Relaxed structures: La2Ni4AuSb3

In La2Ni4AuSb3, a fraction x of the Au atoms was replaced by Ag. Every composition used one cell of 20 atoms with 2 of these sites, and the atoms and the lattice relaxed.

La2Ni4AuSb3 (P-4m2), relaxed in r2SCAN (VASP):
{"group": "P-4m2", "cell": {"a": 4.447, "c": 9.982}, "sites": [["Au", "1c", 0.5, 0.5, 0.5], ["La", "2g", 0, 0.5, 0.758], ["Ni", "1a", 0, 0, 0], ["Ni", "1b", 0.5, 0.5, 0], ["Ni", "2g", 0, 0.5, 0.3776], ["Sb", "1d", 0, 0, 0.5], ["Sb", "2g", 0, 0.5, 0.1276]]}

La2Ni4AuSb3 (P-4m2), relaxed in PBEsol (VASP):
{"group": "P-4m2", "cell": {"a": 4.398, "c": 9.926}, "sites": [["Au", "1c", 0.5, 0.5, 0.5], ["La", "2g", 0, 0.5, 0.7572], ["Ni", "1a", 0, 0, 0], ["Ni", "1b", 0.5, 0.5, 0], ["Ni", "2g", 0, 0.5, 0.3764], ["Sb", "1d", 0, 0, 0.5], ["Sb", "2g", 0, 0.5, 0.1278]]}

La4Ni8AgAuSb6 (I-42m), relaxed in PBEsol (VASP):
{"group": "I-42m", "cell": {"a": 6.209, "c": 19.904}, "sites": [["Ag", "2a", 0, 0, 0], ["Au", "2b", 0, 0, 0.5], ["La", "8i", 0.2487, 0.2487, 0.6288], ["Ni", "4d", 0, 0.5, 0.25], ["Ni", "4e", 0, 0, 0.2506], ["Ni", "8i", 0.2493, 0.2493, 0.4378], ["Sb", "4c", 0, 0.5, 0], ["Sb", "8i", 0.2487, 0.2487, 0.814]]}

La2Ni4AgSb3 (P-4m2), relaxed in r2SCAN (VASP):
{"group": "P-4m2", "cell": {"a": 4.431, "c": 10.041}, "sites": [["Ag", "1c", 0.5, 0.5, 0.5], ["La", "2g", 0, 0.5, 0.7593], ["Ni", "1a", 0, 0, 0], ["Ni", "1b", 0.5, 0.5, 0], ["Ni", "2g", 0, 0.5, 0.3756], ["Sb", "1d", 0, 0, 0.5], ["Sb", "2g", 0, 0.5, 0.1278]]}

La2Ni4AgSb3 (P-4m2), relaxed in PBEsol (VASP):
{"group": "P-4m2", "cell": {"a": 4.384, "c": 9.973}, "sites": [["Ag", "1c", 0.5, 0.5, 0.5], ["La", "2g", 0, 0.5, 0.7582], ["Ni", "1a", 0, 0, 0], ["Ni", "1b", 0.5, 0.5, 0], ["Ni", "2g", 0, 0.5, 0.3751], ["Sb", "1d", 0, 0, 0.5], ["Sb", "2g", 0, 0.5, 0.1281]]}
